Relaxed structures: MgZn2Al3

In MgZn2Al3, a fraction x of the Mg atoms was replaced by Ag. Every composition used one cell of 12 atoms with 2 of these sites, and the atoms and the lattice relaxed.

MgZn2Al3 (P2/m), relaxed in r2SCAN (our DFT code):
{"group": "P2/m", "cell": {"a": 4.013, "b": 4.043, "c": 6.359, "beta": 108.03}, "sites": [["Al", "1e", 0.5, 0.5, 0], ["Al", "2n", 0.1709, 0.5, 0.3411], ["Mg", "1a", 0, 0, 0], ["Zn", "2m", 0.3303, 0, 0.6611]]}

MgZn2Al3 (P2/m), relaxed in PBEsol (our DFT code):
{"group": "P2/m", "cell": {"a": 4.016, "b": 4.038, "c": 6.364, "beta": 107.98}, "sites": [["Al", "1e", 0.5, 0.5, 0], ["Al", "2n", 0.1711, 0.5, 0.3413], ["Mg", "1a", 0, 0, 0], ["Zn", "2m", 0.3302, 0, 0.6608]]}

MgZn2Al3 (P2/m), relaxed in vdW-DF2 (VASP):
{"group": "P2/m", "cell": {"a": 4.139, "b": 4.196, "c": 6.576, "beta": 107.84}, "sites": [["Al", "1e", 0.5, 0.5, 0], ["Al", "2n", 0.1709, 0.5, 0.3408], ["Mg", "1a", 0, 0, 0], ["Zn", "2m", 0.3351, 0, 0.6711]]}

MgZn2Al3 (P2/m), relaxed in HSE06 (our DFT code):
{"group": "P2/m", "cell": {"a": 4.055, "b": 4.093, "c": 6.423, "beta": 107.94}, "sites": [["Al", "1e", 0.5, 0.5, 0], ["Al", "2n", 0.1705, 0.5, 0.34], ["Mg", "1a", 0, 0, 0], ["Zn", "2m", 0.3304, 0, 0.6615]]}

MgAgZn4Al6 (C2/m), relaxed in PBEsol (our DFT code):
{"group": "C2/m", "cell": {"a": 7.991, "b": 7.992, "c": 6.346, "beta": 108.63}, "sites": [["Ag", "2a", 0, 0, 0], ["Al", "4e", 0.25, 0.25, 0], ["Al", "8j", 0.0844, 0.2459, 0.3384], ["Mg", "2b", 0, 0.5, 0], ["Zn", "4i", 0.1623, 0.5, 0.6649], ["Zn", "4i", 0.169, 0, 0.6607]]}

MgAgZn4Al6 (C2/m), relaxed in vdW-DF2 (VASP):
{"group": "C2/m", "cell": {"a": 8.272, "b": 8.386, "c": 6.58, "beta": 108.68}, "sites": [["Ag", "2a", 0, 0, 0], ["Al", "4e", 0.25, 0.25, 0], ["Al", "8j", 0.0844, 0.2476, 0.3381], ["Mg", "2b", 0, 0.5, 0], ["Zn", "4i", 0.1611, 0.5, 0.6713], ["Zn", "4i", 0.1729, 0, 0.6633]]}

MgAgZn4Al6 (C2/m), relaxed in HSE06 (our DFT code):
{"group": "C2/m", "cell": {"a": 8.063, "b": 8.13, "c": 6.414, "beta": 108.68}, "sites": [["Ag", "2a", 0, 0, 0], ["Al", "4e", 0.25, 0.25, 0], ["Al", "8j", 0.0843, 0.2483, 0.3379], ["Mg", "2b", 0, 0.5, 0], ["Zn", "4i", 0.1639, 0.5, 0.6661], ["Zn", "4i", 0.1675, 0, 0.6599]]}

AgZn2Al3 (P2/m), relaxed in r2SCAN (our DFT code):
{"group": "P2/m", "cell": {"a": 3.994, "b": 3.967, "c": 6.286, "beta": 107.67}, "sites": [["Ag", "1a", 0, 0, 0], ["Al", "1e", 0.5, 0.5, 0], ["Al", "2n", 0.1684, 0.5, 0.3375], ["Zn", "2m", 0.3328, 0, 0.6632]]}

AgZn2Al3 (P2/m), relaxed in PBEsol (our DFT code):
{"group": "P2/m", "cell": {"a": 3.993, "b": 3.94, "c": 6.281, "beta": 107.53}, "sites": [["Ag", "1a", 0, 0, 0], ["Al", "1e", 0.5, 0.5, 0], ["Al", "2n", 0.1679, 0.5, 0.3369], ["Zn", "2m", 0.3338, 0, 0.6643]]}
